Hexagonal ErCo3Ga2 from first principles

The starting structure is Materials Project mp-1189735.

VASP relaxed the atoms and the lattice in PBE, with PBE PAW potentials (Co, Ga_d, Er_3), a 520 eV cutoff, Gaussian smearing of 0.1 eV and 4×4×7 k-points along the computed cell's own vectors. The spins are collinear and spin–orbit coupling is left out, so no moment has an orbital part. An atom's moment is the part within a sphere round it, so the atoms' moments needn't add up to the cell's. In a test, such moments on V to Ni lay typically 0.2 to 0.4 μB from measured ordered moments. In a test, a search of spin orders like the one below ended with antiparallel spins for three in four known antiferromagnets, and with parallel ones for seven in eight ferromagnets.

Computing times, on virtual CPUs of a shared server
Method | k-points | Work | Runs | Total CPU time
PBE (VASP) | 4×4×7 | 1 cell of 18 atoms, relaxed | 3 | 1.9 h
A total includes any relaxation, mostly from another method's geometry, and further runs for band edges, spin states, other properties or references, whose cells and meshes can differ.

The 4f electrons of Er are frozen in the core, as in Er³⁺, so no computed moment includes theirs. By Hund's rules the free ion has 9 μB, from spin and orbit together, and a crystal's field can lower that. The PBE formation energy is against the pure elements, each relaxed by the same method, and has no fitted corrections. In a test on known compounds, such values lay typically 0.05 eV per atom from measured enthalpies, and over 0.18 in one case of ten. It doesn't show whether the crystal is stable against other compounds.

Net spin moment of the 18-atom cell, without the 4f electrons of Er: PBE gives 3.28 μB
Formation energy: PBE gives −0.374 eV/atom
Volume: PBE gives 14.72 Å³ per atom

In PBE the state given has parallel spins, and no gap or one of under 0.1 eV. Its spins started with sizes of 2.5 μB on Co. The crystal was first relaxed from a start with parallel spins, and one other pattern of signs was then tried at that geometry. The first state is the one given. The other had antiparallel spins that don't cancel, with a net moment of 1.15 μB for this cell, and lay within 1 meV per atom of Co of it, above or below. So small a difference leaves the true order open. The relaxation kept the symmetry of the atoms and their starting spins. Any distortions of under 0.02 Å were then averaged out.

The crystal is hexagonal (P6/mmm). Its 18-atom cell in JSON:
{"lattice_angstrom": [[8.9267, 0.0, 0.0], [-4.4634, 7.7308, 0.0], [0.0, 0.0, 3.8388]], "species": ["Co", "Co", "Co", "Co", "Co", "Co", "Co", "Co", "Co", "Ga", "Ga", "Ga", "Ga", "Ga", "Ga", "Er", "Er", "Er"], "fractional": [[0.5, 0.5, 0.0], [0.5, 0.0, 0.0], [0.0, 0.5, 0.0], [0.8176, 0.1824, 0.0], [0.8176, 0.6351, 0.0], [0.3649, 0.1824, 0.0], [0.1824, 0.8176, 0.0], [0.6351, 0.8176, 0.0], [0.1824, 0.3649, 0.0], [0.6832, 0.6832, 0.5], [0.3168, 0.0, 0.5], [0.0, 0.3168, 0.5], [0.3168, 0.3168, 0.5], [0.6832, 0.0, 0.5], [0.0, 0.6832, 0.5], [0.0, 0.0, 0.0], [0.6667, 0.3333, 0.5], [0.3333, 0.6667, 0.5]]}

Spin moments in μB, without the 4f electrons of Er, in the same order of atoms:
PBE: 0.85 0.85 0.85 0.21 0.21 0.21 0.21 0.21 0.21 −0.02 −0.02 −0.02 −0.02 −0.02 −0.02 −0.07 −0.09 −0.09